Relaxed structures: Cu3N

In Cu3N, one Cu atom in 24 was replaced by Na or Nb. All runs used one cell of 32 atoms, in which the atoms and the lattice relaxed.

Cu3N (Pm-3m), relaxed in r2SCAN50:
{"group": "Pm-3m", "cell": {"a": 3.804}, "sites": [["Cu", "3c", 0, 0.5, 0.5], ["N", "1b", 0.5, 0.5, 0.5]]}

Na substituting for Cu in Cu3N (Pm-3m), 1 in 24, relaxed in r2SCAN:
{"group": "P4/mmm", "cell": {"a": 7.54, "c": 7.817}, "sites": [["Cu", "1b", 0, 0, 0.5], ["Cu", "1c", 0.5, 0.5, 0], ["Cu", "1d", 0.5, 0.5, 0.5], ["Cu", "2e", 0, 0.5, 0.5], ["Cu", "2f", 0, 0.5, 0], ["Cu", "8s", 0, 0.2507, 0.2659], ["Cu", "8t", 0.25, 0.5, 0.2481], ["N", "2g", 0, 0, 0.2696], ["N", "2h", 0.5, 0.5, 0.2501], ["N", "4i", 0, 0.5, 0.2488], ["Na", "1a", 0, 0, 0]]}

Na substituting for Cu in Cu3N (Pm-3m), 1 in 24, relaxed in PBEsol:
{"group": "P4/mmm", "cell": {"a": 7.498, "c": 7.773}, "sites": [["Cu", "1b", 0, 0, 0.5], ["Cu", "1c", 0.5, 0.5, 0], ["Cu", "1d", 0.5, 0.5, 0.5], ["Cu", "2e", 0, 0.5, 0.5], ["Cu", "2f", 0, 0.5, 0], ["Cu", "8s", 0, 0.2509, 0.2679], ["Cu", "8t", 0.25, 0.5, 0.2478], ["N", "2g", 0, 0, 0.2692], ["N", "2h", 0.5, 0.5, 0.2504], ["N", "4i", 0, 0.5, 0.2485], ["Na", "1a", 0, 0, 0]]}

Na substituting for Cu in Cu3N (Pm-3m), 1 in 24, relaxed in r2SCAN+D3(BJ):
{"group": "P4/mmm", "cell": {"a": 7.504, "c": 7.767}, "sites": [["Cu", "1b", 0, 0, 0.5], ["Cu", "1c", 0.5, 0.5, 0], ["Cu", "1d", 0.5, 0.5, 0.5], ["Cu", "2e", 0, 0.5, 0.5], ["Cu", "2f", 0, 0.5, 0], ["Cu", "8s", 0, 0.2507, 0.2653], ["Cu", "8t", 0.25, 0.5, 0.2482], ["N", "2g", 0, 0, 0.269], ["N", "2h", 0.5, 0.5, 0.2501], ["N", "4i", 0, 0.5, 0.2487], ["Na", "1a", 0, 0, 0]]}

Na substituting for Cu in Cu3N (Pm-3m), 1 in 24, relaxed in r2SCAN50:
{"group": "P4/mmm", "cell": {"a": 7.569, "c": 7.845}, "sites": [["Cu", "1b", 0, 0, 0.5], ["Cu", "1c", 0.5, 0.5, 0], ["Cu", "1d", 0.5, 0.5, 0.5], ["Cu", "2e", 0, 0.5, 0.5], ["Cu", "2f", 0, 0.5, 0], ["Cu", "8s", 0, 0.2503, 0.2625], ["Cu", "8t", 0.25, 0.5, 0.2494], ["N", "2g", 0, 0, 0.2697], ["N", "2h", 0.5, 0.5, 0.2497], ["N", "4i", 0, 0.5, 0.249], ["Na", "1a", 0, 0, 0]]}

Na substituting for Cu in Cu3N (Pm-3m), 1 in 24, relaxed in HSE06:
{"group": "P4/mmm", "cell": {"a": 7.595, "c": 7.879}, "sites": [["Cu", "1b", 0, 0, 0.5], ["Cu", "1c", 0.5, 0.5, 0], ["Cu", "1d", 0.5, 0.5, 0.5], ["Cu", "2e", 0, 0.5, 0.5], ["Cu", "2f", 0, 0.5, 0], ["Cu", "8s", 0, 0.2505, 0.264], ["Cu", "8t", 0.25, 0.5, 0.248], ["N", "2g", 0, 0, 0.2699], ["N", "2h", 0.5, 0.5, 0.2503], ["N", "4i", 0, 0.5, 0.2491], ["Na", "1a", 0, 0, 0]]}

Nb substituting for Cu in Cu3N (Pm-3m), 1 in 24, relaxed in r2SCAN:
32
Lattice="7.5874 0 0 0 7.5546 -0.0879 0 -0.0881 7.54" pbc="T T T"
Cu 1.275 1.904 -0.021
Cu 6.285 1.904 -0.021
Cu 3.78 1.713 1.694
Cu 2.123 3.825 1.775
Cu 5.438 3.825 1.775
N 1.908 5.71 1.803
N 5.653 5.71 1.803
Cu 3.78 5.789 1.81
Cu 1.256 7.528 1.836
Cu 6.305 7.528 1.836
N 1.963 1.914 1.898
N 5.598 1.914 1.898
Cu 7.574 5.258 1.85
Nb 7.574 2.244 2.254
Cu 1.89 5.653 3.689
Cu 5.671 5.653 3.689
Cu 2.137 1.763 3.812
Cu 5.424 1.763 3.812
Cu 7.574 1.847 5.263
Cu 1.891 3.686 5.642
Cu 5.67 3.686 5.642
N 1.882 5.578 5.578
Cu 3.78 5.579 5.581
N 5.679 5.578 5.578
Cu 7.574 5.559 5.561
Cu 1.888 7.472 5.624
Cu 5.673 7.472 5.624
N 1.905 1.797 5.696
N 5.656 1.797 5.696
Cu 3.78 1.809 5.785
Cu 1.884 5.636 7.468
Cu 5.676 5.636 7.468

Nb substituting for Cu in Cu3N (Pm-3m), 1 in 24, relaxed in PBEsol:
32
Lattice="7.5195 0 0 0 7.4909 -0.1291 0 -0.1291 7.4838" pbc="T T T"
Cu 1.271 1.906 -0.003
Cu 6.223 1.906 -0.003
Cu 3.747 1.664 1.654
Cu 2.143 3.79 1.708
Cu 5.35 3.79 1.708
N 1.886 5.672 1.744
N 5.607 5.672 1.744
Cu 7.506 5.197 1.798
Cu 3.747 5.779 1.752
Cu 1.261 -0.009 1.921
Cu 6.232 -0.009 1.921
N 1.938 1.892 1.889
N 5.555 1.892 1.889
Nb 7.506 2.277 2.286
Cu 1.859 5.567 3.614
Cu 5.634 5.567 3.614
Cu 2.154 1.7 3.787
Cu 5.339 1.7 3.787
Cu 7.506 1.796 5.205
N 1.867 5.487 5.49
Cu 3.747 5.492 5.496
N 5.626 5.487 5.49
Cu 7.506 5.46 5.464
Cu 1.853 7.367 5.539
Cu 5.64 7.367 5.539
Cu 1.861 3.61 5.564
Cu 5.633 3.61 5.564
N 1.885 1.738 5.668
N 5.608 1.738 5.668
Cu 3.747 1.75 5.786
Cu 1.85 5.543 7.367
Cu 5.643 5.543 7.367

Nb substituting for Cu in Cu3N (Pm-3m), 1 in 24, relaxed in r2SCAN+D3(BJ):
32
Lattice="7.5222 0 0 0 7.5017 -0.1205 0 -0.1207 7.4791" pbc="T T T"
Cu 1.277 1.896 -0.011
Cu 6.219 1.896 -0.011
Cu 3.748 1.657 1.619
Cu 2.156 3.797 1.724
Cu 5.34 3.797 1.724
Cu 7.509 5.189 1.807
N 1.889 5.677 1.756
N 5.607 5.677 1.756
Cu 3.748 5.804 1.758
Cu 1.249 -0.016 1.928
Cu 6.247 -0.016 1.928
N 1.942 1.901 1.878
N 5.554 1.901 1.878
Nb 7.509 2.268 2.281
Cu 1.869 5.587 3.624
Cu 5.627 5.587 3.624
Cu 2.187 1.714 3.775
Cu 5.309 1.714 3.775
Cu 7.509 1.808 5.201
N 1.866 5.504 5.499
Cu 3.748 5.505 5.506
N 5.63 5.504 5.499
Cu 7.509 5.477 5.475
Cu 1.863 7.386 5.542
Cu 5.633 7.386 5.542
Cu 1.872 3.625 5.568
Cu 5.624 3.625 5.568
N 1.885 1.75 5.65
N 5.611 1.75 5.65
Cu 3.748 1.76 5.809
Cu 1.856 5.567 7.375
Cu 5.64 5.567 7.375

Nb substituting for Cu in Cu3N (Pm-3m), 1 in 24, relaxed in HSE06 (doubtful: the run may have ended in a false, metastable or unconverged electronic or spin state):
32
Lattice="7.6435 0 0 0 7.6938 -0.0373 0 -0.0382 7.6212" pbc="T T T"
Cu 1.897 5.819 -0.018
Cu 5.72 5.819 -0.018
Cu 3.808 1.821 1.729
N 1.97 2.004 1.918
N 5.647 2.004 1.918
Cu 2.063 3.919 1.858
Cu 5.554 3.919 1.858
Cu 7.63 5.437 1.879
N 1.929 5.807 1.881
N 5.688 5.807 1.881
Cu 3.808 5.892 1.883
Cu 1.289 7.646 1.934
Cu 6.327 7.646 1.934
Nb 7.63 2.196 2.182
Cu 2.104 1.872 3.841
Cu 5.513 1.872 3.841
Cu 1.902 5.774 3.787
Cu 5.715 5.774 3.787
Cu 7.63 1.897 5.439
N 1.919 1.871 5.724
N 5.697 1.871 5.724
Cu 1.904 3.8 5.727
Cu 5.712 3.8 5.727
N 1.895 5.725 5.696
Cu 3.808 5.72 5.694
N 5.721 5.725 5.696
Cu 7.63 5.711 5.692
Cu 1.897 7.649 5.695
Cu 5.72 7.649 5.695
Cu 3.808 1.877 5.842
Cu 1.429 1.855 7.594
Cu 6.188 1.855 7.594
